Ag4CuAu3P4 (I-42m)

Ag4CuAu3P4 was built from AgCuSb (P4/nmm) by replacing 75% of the Cu by Au in an ordered pattern, then replacing Sb by P.

How was it computed?
PBEsol: plane-wave DFT (our DFT code), gave the structure
HSE06: hybrid DFT (our DFT code), relaxed for itself
MACE-MPA-0: machine-learned potential, relaxed for itself

Computing times, on virtual CPUs of a shared AMD EPYC server
Method | k-points | One run
PBEsol (our DFT code) | 5×5×5 | 37 s on 1 CPU
MS-B86bl (VASP) | 5×5×5 | not given
r2SCAN (our DFT code) | 5×5×5 | 36 s on 1 CPU
HISS (our DFT code) | 5×5×5 | 70 s on 6 CPUs
HSE06 (our DFT code) | 5×5×5 | 63 s on 6 CPUs
MACE-MPA-0 | n/a | under 1 s on 1 CPU
One run is the wall time to compute the 12-atom cell from scratch, at fixed geometry with those k-points, plus any analysis of its bands, orbitals and charges, which differs between methods.

A machine-learned potential finds that this structure, once disturbed, distorts and gains at least 51 meV per atom. The formation energy's elemental references include orthorhombic P. HSE06 tends to make a metal's bands too wide and its moments too large, so a GGA is often nearer to measurement. The density of states is a broadened average over interpolated bands, and can be 20% or more from the value at the Fermi level itself.

Where are the atoms?
The crystal is tetragonal (I-42m). Its primitive cell in extended XYZ format, in Å:
12
Lattice="-4.0855 4.0855 0 -4.0855 -4.0855 0 4.0855 0 6.0537" pbc="T T T"
Au 0 0 0
Au -4.085 0 0
Au -2.043 -2.043 0
Cu -2.043 2.043 0
Ag -6.128 -0.218 2.072
Ag -2.043 0.218 2.072
Ag 0.218 2.043 3.981
Ag -0.218 -2.043 3.981
P 2.043 0.109 4.499
P -2.043 -0.109 4.499
P -4.194 -2.043 1.555
P -3.976 2.043 1.555

What does the calculation predict?
Property | Method and value
Formation energy (eV/atom) | PBEsol gives 0.181, HSE06 gives 0.225, MACE-MPA-0 gives 0.199
Volume per atom (Å³) | PBEsol gives 16.84, HSE06 gives 17.55, MACE-MPA-0 gives 17.95
Density of states within 0.4 eV of E_F (states/eV per atom) | PBEsol gives 0.37, HSE06 gives 0.30
Highest phonon at Γ (cm⁻¹) | PBEsol gives 317, HSE06 gives 307, MACE-MPA-0 gives 272

It has no band gap in PBEsol. It has none in HISS or HSE06 either.

What is known of its stability?
At 0 K, PBEsol finds a vibration that is very soft or unstable, though HSE06 finds no imaginary vibration at the zone centre. In PBEsol it is unstable against its elements.